Relaxed structures: Ti5Te

One point defect at a time was put into Ti5Te: Ti vacancy (site 2 of 3); Ti vacancy (site 3 of 3); O interstitial. The perfect cell has 36 atoms. Its lattice was held, and the atoms relaxed.

Ti5Te (Cmmm), relaxed in r2SCAN:
{"group": "Cmmm", "cell": {"a": 4.018, "b": 13.181, "c": 4.007}, "sites": [["Te", "2c", 0, 0.5, 0.5], ["Ti", "2a", 0, 0, 0], ["Ti", "4i", 0, 0.3278, 0], ["Ti", "4j", 0, 0.1725, 0.5]]}

Ti5Te (Cmmm), relaxed in r2SCAN+rVV10:
{"group": "Cmmm", "cell": {"a": 4.01, "b": 13.134, "c": 3.991}, "sites": [["Te", "2c", 0, 0.5, 0.5], ["Ti", "2a", 0, 0, 0], ["Ti", "4i", 0, 0.3281, 0], ["Ti", "4j", 0, 0.1722, 0.5]]}

A neutral Ti vacancy (site 2 of 3) in Ti5Te (Cmmm), 36-atom cell, relaxed in r2SCAN:
35
Lattice="-4.0181 0 8.0138 6.0272 -6.5903 0 6.0272 6.5903 0" pbc="T T T"
Ti 6.036 -6.536 0.008
Ti 3.962 -4.324 0.015
Ti 8.036 -4.302 0
Ti 8.036 -0.031 0
Ti 4.054 4.306 0.007
Ti 6.205 4.315 1.894
Ti 5.956 -4.308 2.01
Ti 3.89 -2.27 1.984
Ti 8.027 -2.274 1.97
Te 2.02 0.036 2.015
Te 6.012 -0.029 1.987
Te 10.051 -0.012 2.002
Ti 4.097 2.287 1.976
Ti 8.035 2.193 2.114
Ti 4.079 4.344 3.917
Ti 3.997 -4.293 4.049
Ti 6.027 -2.259 4.007
Ti 0 -0.013 4.007
Ti 4.046 -0.027 4.028
Ti 8.008 -0.027 3.986
Ti 2.03 2.297 3.965
Ti 6.027 2.288 4.007
Ti 1.948 -2.247 4.097
Ti 4.019 2.193 5.9
Ti 1.93 -4.303 6.037
Ti 4.027 -2.274 6.044
Te -2.02 0.036 5.999
Te 2.003 -0.012 6.012
Te 6.043 -0.029 6.027
Ti 0.072 2.282 6.004
Ti 2.137 4.32 6.03
Ti -0.178 -2.276 6.12
Ti 1.973 -2.285 8.007
Ti -0.009 0.055 8.006
Ti 2.065 2.266 7.998

A neutral Ti vacancy (site 2 of 3) in Ti5Te (Cmmm), 36-atom cell, relaxed in PBEsol:
35
Lattice="-4.0293 0 7.8279 6.044 -6.5023 0 6.044 6.5023 0" pbc="T T T"
Ti 4.022 -4.28 0.035
Ti 8.059 -4.267 0
Ti 0.076 0.049 0.044
Ti 8.059 -0.022 0
Ti 4.077 4.24 0.014
Ti 6.245 4.272 1.839
Ti 3.902 -2.22 1.941
Ti 8.041 -2.221 1.914
Te 5.99 -0.027 1.908
Te 10.086 -0.009 1.949
Ti 4.095 2.247 1.94
Ti 6.01 -4.271 1.995
Te 2.057 0.036 2.012
Ti 8.036 2.154 2.032
Ti 7.993 -0.029 3.846
Ti 4.095 4.29 3.814
Ti 3.986 -4.224 3.918
Ti 6.044 -2.21 3.914
Ti 0 -0.035 3.914
Ti 2.058 2.278 3.91
Ti 6.044 2.255 3.914
Ti 1.949 -2.212 4.014
Ti 4.095 -0.029 3.982
Te -2.057 0.036 5.816
Ti 0.034 2.231 5.833
Ti 4.052 2.154 5.796
Ti 1.949 -4.255 5.888
Ti 4.047 -2.221 5.914
Te 2.002 -0.009 5.879
Te 6.098 -0.027 5.92
Ti 2.142 4.282 5.887
Ti -0.201 -2.23 5.988
Ti 1.967 -2.263 7.814
Ti -0.076 0.049 7.784
Ti 2.022 2.222 7.793

A neutral Ti vacancy (site 2 of 3) in Ti5Te (Cmmm), 36-atom cell, relaxed in r2SCAN+rVV10:
35
Lattice="-4.0096 0 7.9821 6.0144 -6.5672 0 6.0144 6.5672 0" pbc="T T T"
Ti 6.028 -6.514 0.009
Ti 3.945 -4.309 0.016
Ti 8.019 -4.29 0
Ti 8.019 -0.033 0
Ti 4.048 4.293 0.007
Ti 6.203 4.302 1.881
Ti 5.942 -4.295 2.002
Ti 3.875 -2.258 1.975
Ti 8.01 -2.263 1.96
Te 2.016 0.039 2.008
Te 5.998 -0.029 1.978
Te 10.031 -0.012 1.993
Ti 4.091 2.277 1.967
Ti 8.018 2.183 2.107
Ti 2.026 2.288 3.948
Ti 4.075 4.33 3.899
Ti 3.988 -4.279 4.035
Ti 6.014 -2.247 3.991
Ti 0 -0.011 3.991
Ti 4.037 -0.03 4.012
Ti 7.991 -0.03 3.97
Ti 6.014 2.274 3.991
Ti 1.94 -2.237 4.084
Ti 4.011 2.183 5.875
Ti 1.923 -4.291 6.015
Ti 4.019 -2.263 6.022
Te -2.016 0.039 5.974
Te 1.997 -0.012 5.989
Te 6.031 -0.029 6.004
Ti 0.073 2.273 5.98
Ti 2.139 4.309 6.007
Ti -0.188 -2.265 6.102
Ti 1.966 -2.274 7.975
Ti -0.013 0.053 7.974
Ti 2.069 2.258 7.966

A neutral Ti vacancy (site 3 of 3) in Ti5Te (Cmmm), 36-atom cell, relaxed in r2SCAN:
35
Lattice="-4.0181 0 8.0138 6.0272 -6.5903 0 6.0272 6.5903 0" pbc="T T T"
Ti 8.019 -4.331 0.003
Ti 8.055 -0.03 0.003
Ti 6.112 2.267 0.069
Ti 3.922 -4.306 0.153
Ti 6.024 -4.319 2.018
Ti 8.036 -2.28 2.003
Ti 4.102 -2.205 2.03
Te 2.009 -0.03 2.003
Te 6.032 0.008 1.987
Te 10.04 0.008 2.02
Ti 4.021 2.271 1.989
Ti 5.943 4.385 1.977
Ti 3.933 -4.323 3.938
Ti 6.123 2.284 3.854
Ti 1.998 -2.269 4.027
Ti 6.036 -2.28 4.043
Ti 0.003 0.008 4.048
Ti 4.041 -0.002 4.024
Ti 8.018 -0.03 4.004
Ti 2.026 2.26 4.004
Ti 4.029 4.31 4.022
Ti 1.927 -4.311 6.033
Ti 0 -2.255 6.01
Ti 3.994 -2.289 5.979
Te -2.029 0.011 6.005
Te 2.029 0.011 6.015
Te 6.027 -0.009 6.01
Ti 0 2.254 6.01
Ti 4.1 2.279 5.988
Ti 2.033 4.302 6.042
Ti 1.998 -2.281 7.998
Ti -0.003 0.008 7.972
Ti 8.014 -0.002 7.997
Ti -0.009 4.311 7.977
Ti 4.03 4.322 7.994

A neutral Ti vacancy (site 3 of 3) in Ti5Te (Cmmm), 36-atom cell, relaxed in PBEsol:
35
Lattice="-4.0293 0 7.8279 6.044 -6.5023 0 6.044 6.5023 0" pbc="T T T"
Ti 8.047 -4.273 0.005
Ti 8.101 -0.017 0.028
Ti 6.139 2.236 0.054
Ti 3.908 -4.256 0.162
Te 6.038 -0.002 1.919
Ti 4.052 2.216 1.945
Ti 5.991 4.35 1.94
Ti 6.022 -4.286 1.969
Ti 4.083 -2.152 1.974
Ti 8.059 -2.228 1.957
Te 2.015 -0.014 1.957
Te 10.079 -0.002 1.995
Ti 6.166 2.246 3.752
Ti 3.934 -4.266 3.86
Ti 6.036 -2.257 3.931
Ti 2.017 -2.242 3.937
Ti 4.06 0.001 3.92
Ti 8.016 -0.017 3.886
Ti 2.026 2.229 3.909
Ti 4.045 4.243 3.916
Ti 0.024 0.01 3.964
Ti 4.131 2.234 5.829
Ti 1.913 -4.268 5.913
Ti 0 -2.206 5.871
Ti 4.016 -2.237 5.855
Te -2.051 0.011 5.85
Te 2.051 0.011 5.892
Te 6.044 -0.014 5.871
Ti 0 2.205 5.871
Ti 2.028 4.265 5.887
Ti 1.999 -2.26 7.825
Ti -0.024 0.01 7.778
Ti 8.028 0.001 7.822
Ti 0.008 4.246 7.811
Ti 4.027 4.26 7.805

A neutral Ti vacancy (site 3 of 3) in Ti5Te (Cmmm), 36-atom cell, relaxed in r2SCAN+rVV10:
35
Lattice="-4.0096 0 7.9821 6.0144 -6.5672 0 6.0144 6.5672 0" pbc="T T T"
Ti 8.001 -4.318 0.002
Ti 8.039 -0.03 0.005
Ti 6.103 2.256 0.07
Ti 3.909 -4.296 0.16
Ti 6.01 -4.309 2.012
Ti 8.019 -2.269 1.996
Ti 4.088 -2.195 2.021
Te 2.005 -0.027 1.996
Te 6.02 0.005 1.977
Te 10.019 0.005 2.014
Ti 4.014 2.258 1.979
Ti 5.936 4.372 1.97
Ti 6.115 2.272 3.832
Ti 3.921 -4.311 3.922
Ti 1.994 -2.258 4.011
Ti 6.021 -2.269 4.025
Ti 0.004 0.008 4.032
Ti 4.033 0 4.006
Ti 7.999 -0.03 3.987
Ti 2.023 2.249 3.989
Ti 4.022 4.296 4.005
Ti 1.918 -4.299 6.011
Ti 3.986 -2.277 5.957
Ti 0 -2.244 5.987
Te -2.026 0.012 5.98
Te 2.026 0.012 5.993
Te 6.014 -0.008 5.987
Ti 0 2.244 5.987
Ti 4.096 2.268 5.963
Ti 2.028 4.29 6.016
Ti -0.004 0.008 7.941
Ti -0.007 4.299 7.948
Ti 1.992 -2.271 7.968
Ti 7.995 0 7.967
Ti 4.02 4.309 7.962

A neutral O interstitial in Ti5Te (Cmmm), 36-atom cell, relaxed in r2SCAN:
37
Lattice="-4.0181 0 8.0138 6.0272 -6.5903 0 6.0272 6.5903 0" pbc="T T T"
Ti 5.994 4.266 1.95
Ti 3.968 -2.291 1.98
Ti 8.04 -2.292 1.969
Te 1.994 -0.07 1.985
Te 6.007 -0.066 1.963
Te 10.003 -0.067 1.992
Ti 3.984 2.232 1.975
Ti 8.004 2.233 1.998
Ti 6.018 -4.356 2.055
Ti -0.015 -0.036 3.946
Ti 3.992 -4.349 3.978
Ti 1.964 -2.309 3.971
Ti 6.021 -2.309 3.985
Ti 3.992 -0.051 3.978
Ti 8 -0.036 4.011
Ti 2.004 2.228 3.987
Ti 5.981 2.228 3.969
Ti 3.992 4.285 3.978
Ti 1.967 -4.356 5.901
Ti -0.055 -2.292 5.987
Ti 4.017 -2.291 5.976
Te -2.018 -0.067 5.964
Te 1.978 -0.066 5.993
Te 5.991 -0.07 5.972
Ti -0.019 2.233 5.958
Ti 4.001 2.232 5.981
Ti 1.991 4.266 6.007
O 1.983 -4.474 7.985
Ti 4.06 -4.354 7.969
Ti 1.983 -2.366 7.985
Ti -0.052 -0.049 7.991
Ti 4.019 -0.049 7.979
Ti 8.011 -0.001 7.985
Ti 1.983 2.202 7.985
Ti 5.934 2.236 8.002
Ti -0.012 4.263 7.975
Ti 3.979 4.263 7.995

A neutral O interstitial in Ti5Te (Cmmm), 36-atom cell, relaxed in PBEsol:
37
Lattice="-4.0293 0 7.8279 6.044 -6.5023 0 6.044 6.5023 0" pbc="T T T"
Ti 9.985 2.19 0.014
Ti 3.95 -2.236 1.935
Ti 8.078 -2.228 1.92
Te 1.993 -0.065 1.937
Te 6.001 -0.078 1.891
Ti 3.979 2.175 1.913
Ti 6.018 4.224 1.904
Ti 6.06 -4.336 2.037
Te 10.062 -0.059 1.968
Ti 8.017 2.166 1.962
Ti 4.004 -4.278 3.886
Ti 1.96 -2.277 3.897
Ti 6.047 -2.277 3.874
Ti 0.015 -0.051 3.894
Ti 4.004 -0.068 3.886
Ti 7.992 -0.051 3.878
Ti 2.036 2.191 3.911
Ti 5.971 2.191 3.861
Ti 4.004 4.219 3.886
Ti 1.947 -4.336 5.735
Ti 4.057 -2.236 5.837
Te -2.055 -0.059 5.804
Te 6.014 -0.065 5.835
Ti -0.01 2.166 5.81
Ti -0.071 -2.228 5.852
Te 2.006 -0.078 5.88
Ti 4.029 2.175 5.859
Ti 1.989 4.224 5.868
Ti 1.989 -6.43 7.8
O 1.989 -4.344 7.8
Ti 4.066 -4.312 7.758
Ti 1.989 -2.303 7.8
Ti -0.085 -0.054 7.774
Ti 4.063 -0.054 7.826
Ti 1.989 2.169 7.8
Ti 0.003 4.202 7.795
Ti 3.975 4.202 7.805

A neutral O interstitial in Ti5Te (Cmmm), 36-atom cell, relaxed in r2SCAN+rVV10:
37
Lattice="-4.0096 0 7.9821 6.0144 -6.5672 0 6.0144 6.5672 0" pbc="T T T"
Ti 5.981 4.256 1.942
Ti 3.958 -2.278 1.973
Ti 8.024 -2.279 1.961
Te 1.989 -0.068 1.976
Te 5.993 -0.067 1.955
Te 9.984 -0.065 1.984
Ti 3.974 2.219 1.966
Ti 7.986 2.219 1.991
Ti 6.008 -4.347 2.051
Ti -0.015 -0.038 3.933
Ti 3.984 -4.336 3.963
Ti 1.958 -2.299 3.957
Ti 6.01 -2.299 3.968
Ti 3.984 -0.052 3.963
Ti 7.983 -0.038 3.992
Ti 2.002 2.217 3.973
Ti 5.966 2.217 3.952
Ti 3.984 4.272 3.963
Ti 1.96 -4.347 5.874
Te -2.016 -0.065 5.941
Te 5.979 -0.068 5.949
Ti -0.018 2.219 5.934
Ti -0.056 -2.279 5.964
Ti 4.01 -2.278 5.952
Te 1.975 -0.067 5.97
Ti 3.993 2.219 5.959
Ti 1.987 4.256 5.983
Ti 4.053 -4.343 7.935
Ti 4.01 -0.05 7.949
Ti -0.011 4.25 7.943
O 1.979 -4.45 7.954
Ti 1.979 -2.351 7.954
Ti -0.051 -0.05 7.958
Ti 7.994 0.005 7.954
Ti 1.979 2.191 7.954
Ti 5.92 2.224 7.972
Ti 3.969 4.25 7.964
